Computed properties of WMoTe4 (Cmm2)

The starting structure is a calculated one from the Open Quantum Materials Database.

Method
Structure relaxed by r2SCAN+rVV10 in our DFT code. Also run on that structure: the hybrid HSE06 (our DFT code) and MS1 (VASP). Relaxed separately: rVV10 (our DFT code).

Computing times, on virtual CPUs of a shared AMD EPYC server
Method | k-points | One run
r2SCAN+rVV10 (our DFT code) | 7×4×7 | 83 s on 1 CPU
r2SCAN+rVV10 (VASP) | 7×4×7 | not given
rVV10 (our DFT code) | 7×4×7 | 41 s on 1 CPU
r2SCAN (VASP) | 7×4×7 | not given
MS1 (VASP) | 7×4×7 | not given
HSE06 (our DFT code) | 4×3×4 | 88 s on 1 CPU
One run is the wall time to compute the 6-atom cell from scratch, at fixed geometry with those k-points, plus any analysis of its bands, orbitals and charges, which differs between methods. Semilocal runs correct the energies, forces and stresses of HSE06 (our DFT code) for a coarse k-mesh, and a single run's time leaves them out.

Spin-orbit coupling is left out of the properties listed below, though the crystal holds Te and W. MS1 is a meta-GGA “made simple”, with one fitted parameter. MS1 typically makes a semiconductor's gap 0.6 eV too narrow. The HSE06 k-mesh is coarse, which can put its gap about 0.05 eV off.

Properties
Property | Method and value
Band gap (eV) | r2SCAN+rVV10 gives 1.05, HSE06 gives 1.39, rVV10 gives 0.81, MS1 gives 1.05
Formation energy (eV/atom) | r2SCAN+rVV10 gives −0.185, rVV10 gives −0.067
Volume per atom (Å³) | r2SCAN+rVV10 gives 26.31, rVV10 gives 27.11
Harmonic-mean electron mass (m_e) | rVV10 gives 0.620
Harmonic-mean hole mass (m_e) | rVV10 gives 1.57, MS1 gives 0.70
Highest TO phonon at Γ (cm⁻¹) | rVV10 gives 262

In r2SCAN+rVV10 the gap is indirect; the valence edge is mainly Mo d and W d.

Stability
At 0 K, rVV10 finds it unstable against strain.

Structure
{"space_group": "Cmm2 (No. 35)", "abc_angstrom": [3.553, 14.519, 6.122], "angles": [90, 90, 90], "sites": [["Mo", "2b", 0, 0.5, 0.5019], ["Te", "4e", 0, 0.1238, 0.667], ["Te", "4e", 0, 0.3766, 0.1675], ["W", "2a", 0, 0, 0.0001]]}